Relaxed structures: NaMnGe2O6

The amount of N in NaMnGe2O6 was varied, by putting it in place of one O atom (4-fold site) in cells of 40 and 20 atoms. In each cell the atoms and the lattice relaxed.

NaMnGe2O6 (C2/c), spin-polarized, relaxed in HSE06:
{"group": "C2/c", "cell": {"a": 9.859, "b": 8.744, "c": 5.644, "beta": 105.47}, "sites": [["Ge", "8f", 0.2079, 0.0918, 0.2559], ["Mn", "4e", 0, 0.4115, 0.25], ["Na", "4e", 0, 0.2028, 0.75], ["O", "8f", 0.1093, 0.4218, 0.6567], ["O", "8f", 0.1358, 0.0031, 0.4734], ["O", "8f", 0.1387, 0.2738, 0.2005]]}

NaMnGe2O6 (C2/c), spin-polarized, relaxed in PBEsol:
{"group": "C2/c", "cell": {"a": 9.877, "b": 8.697, "c": 5.601, "beta": 104.81}, "sites": [["Ge", "8f", 0.2102, 0.0932, 0.2618], ["Mn", "4e", 0, 0.4112, 0.25], ["Na", "4e", 0, 0.1966, 0.75], ["O", "8f", 0.1065, 0.4197, 0.6508], ["O", "8f", 0.1343, 0.0117, 0.4864], ["O", "8f", 0.1394, 0.2766, 0.194]]}

NaMnGe2O6 (C2/c), spin-polarized, relaxed in r2SCAN:
{"group": "C2/c", "cell": {"a": 9.851, "b": 8.706, "c": 5.596, "beta": 104.79}, "sites": [["Ge", "8f", 0.2085, 0.0932, 0.2572], ["Mn", "4e", 0, 0.412, 0.25], ["Na", "4e", 0, 0.197, 0.75], ["O", "8f", 0.1088, 0.4193, 0.6536], ["O", "8f", 0.1352, 0.0133, 0.4848], ["O", "8f", 0.1379, 0.2748, 0.1879]]}

N substituting for O (4-fold site) in NaMnGe2O6 (C2/c), 4.17% N, spin-polarized, relaxed in HSE06:
40
Lattice="3.424 -4.3723 5.3609 3.4243 4.3606 5.3512 -6.4616 -4.3726 5.4298" pbc="T T T"
O 0.634 0.018 2.548
O 0.299 -2.392 3.82
Ge 0.896 -0.797 4.092
O -2.581 -2.407 4.297
O 2.366 1.981 4.253
O 2.566 -0.699 4.548
O -0.148 0.001 5.259
O 2.046 -4.307 5.486
O -0.677 -3.715 6.291
Ge 1.021 -3.562 6.697
Na -1.893 -1.753 6.717
Mn 3.041 -0.763 6.696
Na 3.052 2.601 6.672
Mn -1.87 -5.138 6.849
Ge -4.801 -3.566 6.801
Ge 0.148 0.804 6.802
O 1.59 -1.961 7.009
O -3.11 -3.675 7.223
O 1.827 0.704 7.234
O -0.86 -0.007 7.976
O 1.354 -4.436 8.19
N -1.511 -5.099 8.71
O 3.497 -0.688 8.895
O -1.135 -2.433 9.187
Ge 0.204 -5.203 9.287
Ge 5.184 -0.81 9.317
Mn -2.636 -3.629 9.374
Na 2.264 -2.6 9.429
Mn 2.285 0.767 9.421
Na -2.719 -7.005 9.472
Ge -0.578 -0.839 9.516
O 1.084 -0.685 10.06
O -1.674 -0.059 10.639
O 0.48 -4.39 10.849
O -2.204 -3.685 11.604
O 2.938 -1.977 11.848
O -1.975 -6.349 11.86
Ge -0.52 -3.571 12.029
O 0.089 -1.969 12.317
O -0.238 -4.392 13.569

N substituting for O (4-fold site) in NaMnGe2O6 (C2/c), 4.17% N, spin-polarized, relaxed in PBEsol:
40
Lattice="3.4517 -4.3629 5.3305 3.457 4.3524 5.3186 -6.4656 -4.3688 5.3639" pbc="T T T"
O 0.602 0.099 2.604
O 0.334 -2.404 3.746
Ge 0.929 -0.806 4.101
O 2.38 1.949 4.245
O -2.582 -2.418 4.275
O 2.615 -0.71 4.559
O -0.157 -0.074 5.29
O 2.103 -4.247 5.387
O -0.676 -3.692 6.153
Ge 1.029 -3.545 6.6
Mn 3.073 -0.775 6.65
Na 3.088 2.636 6.637
Na -1.875 -1.71 6.664
Mn -1.867 -5.138 6.775
Ge -4.786 -3.549 6.775
Ge 0.183 0.809 6.797
O 1.61 -1.94 6.973
O -3.081 -3.65 7.199
O 1.877 0.712 7.241
O -0.87 0.047 7.985
O 1.401 -4.482 8.063
N -1.501 -5.084 8.621
O 3.521 -0.691 8.786
O -1.091 -2.456 9.084
Ge 0.219 -5.198 9.185
Ge 5.224 -0.825 9.22
Mn -2.599 -3.627 9.293
Na -2.68 -7.035 9.372
Na 2.313 -2.645 9.359
Mn 2.331 0.78 9.351
Ge -0.537 -0.858 9.488
O 1.143 -0.699 10.023
O -1.678 -0.126 10.617
O 0.569 -4.322 10.714
O -2.197 -3.685 11.439
O -1.919 -6.316 11.734
O 2.996 -1.967 11.735
Ge -0.499 -3.558 11.888
O 0.079 -1.942 12.237
O -0.164 -4.445 13.396

N substituting for O (4-fold site) in NaMnGe2O6 (C2/c), 4.17% N, spin-polarized, relaxed in r2SCAN:
40
Lattice="3.4444 -4.3571 5.3488 3.452 4.3507 5.3388 -6.4324 -4.3657 5.3675" pbc="T T T"
O 0.62 0.115 2.595
O 0.325 -2.388 3.717
Ge 0.919 -0.805 4.077
O -2.563 -2.405 4.32
O 2.381 1.969 4.301
O 2.587 -0.718 4.55
O -0.145 -0.087 5.283
O 2.089 -4.215 5.417
O -0.647 -3.688 6.216
Ge -4.765 -3.547 6.747
Ge 1.047 -3.541 6.659
Na -1.858 -1.711 6.68
Mn 3.07 -0.758 6.674
Na 3.084 2.636 6.662
Mn -1.844 -5.125 6.792
Ge 0.182 0.806 6.773
O 1.614 -1.949 7.038
O -3.074 -3.648 7.182
O 1.861 0.718 7.223
O -0.841 0.069 7.987
O 1.406 -4.498 8.098
N -1.465 -5.096 8.645
O 3.538 -0.698 8.848
O -1.075 -2.433 9.07
Ge 0.243 -5.196 9.235
Mn -2.583 -3.628 9.314
Ge 5.226 -0.813 9.289
Na -2.667 -7.028 9.395
Na 2.315 -2.637 9.385
Mn 2.334 0.768 9.381
Ge -0.528 -0.85 9.474
O 1.135 -0.7 10.035
O -1.644 -0.136 10.626
O 0.562 -4.304 10.748
O -2.15 -3.663 11.506
O -1.904 -6.32 11.724
O 2.993 -1.973 11.735
Ge -0.467 -3.555 11.953
O 0.123 -1.954 12.3
O -0.153 -4.452 13.446

N substituting for O (4-fold site) in NaMnGe2O6 (C2/c), 8.33% N, spin-polarized, relaxed in HSE06:
20
Lattice="1.5442 0.0121 -5.3356 -4.9617 -4.3673 0.0633 -4.954 4.3586 0.0457" pbc="T T T"
O 0.12 0.023 -5.252
O -2.584 0.675 -4.425
O -2.399 -1.952 -4.195
Ge -0.876 0.825 -4.063
Na -3.78 2.635 -4.005
Mn -3.783 -0.742 -3.858
Ge -6.715 0.822 -3.823
O -5.263 -1.929 -3.698
O -5.013 0.73 -3.455
O -7.702 -0.012 -2.658
O -0.549 -0.031 -2.559
N -3.426 -0.71 -2
Ge -1.698 -0.82 -1.472
O -3.043 1.946 -1.469
Mn -4.545 0.751 -1.331
Na -4.649 -2.619 -1.227
Ge -7.453 -0.824 -1.106
O -6.007 1.969 -1.079
O -5.791 -0.686 -0.579
O -8.558 -0.016 -0.011

N substituting for O (4-fold site) in NaMnGe2O6 (C2/c), 8.33% N, spin-polarized, relaxed in PBEsol:
20
Lattice="1.5483 0.0261 -5.2715 -5.0074 -4.3848 0.065 -4.9709 4.3435 0.0329" pbc="T T T"
O 0.179 0.082 -5.23
O -2.617 0.68 -4.513
O -2.403 -1.942 -4.149
Ge -0.905 0.844 -4.073
Na -3.803 2.662 -3.941
Mn -3.827 -0.766 -3.821
O -5.359 -1.918 -3.657
Ge -6.754 0.815 -3.718
O -5.031 0.731 -3.343
O -0.551 -0.067 -2.59
O -7.811 0.031 -2.56
N -3.461 -0.711 -1.969
Ge -1.716 -0.829 -1.481
O -3.055 1.922 -1.52
Mn -4.549 0.745 -1.312
Na -4.658 -2.674 -1.227
Ge -7.497 -0.867 -1.052
O -6.037 1.93 -1.07
O -5.81 -0.72 -0.563
O -8.636 -0.103 0.054

N substituting for O (4-fold site) in NaMnGe2O6 (C2/c), 8.33% N, spin-polarized, relaxed in r2SCAN:
20
Lattice="1.5156 0.0186 -5.2977 -4.9654 -4.3704 0.0404 -4.9394 4.3408 0.0177" pbc="T T T"
O 0.13 0.111 -5.265
O -2.601 0.68 -4.465
O -2.414 -1.952 -4.245
Ge -0.9 0.832 -4.048
Na -3.793 2.662 -3.98
Mn -3.805 -0.752 -3.859
Ge -6.728 0.814 -3.83
O -5.305 -1.93 -3.644
O -5.027 0.733 -3.436
O -0.545 -0.107 -2.597
O -7.742 0.077 -2.619
N -3.426 -0.725 -2.006
O -3.036 1.941 -1.583
Ge -1.702 -0.829 -1.464
Na -4.644 -2.67 -1.255
Mn -4.535 0.74 -1.339
Ge -7.452 -0.85 -1.138
O -6.001 1.953 -1.031
O -5.791 -0.717 -0.592
O -8.574 -0.123 0
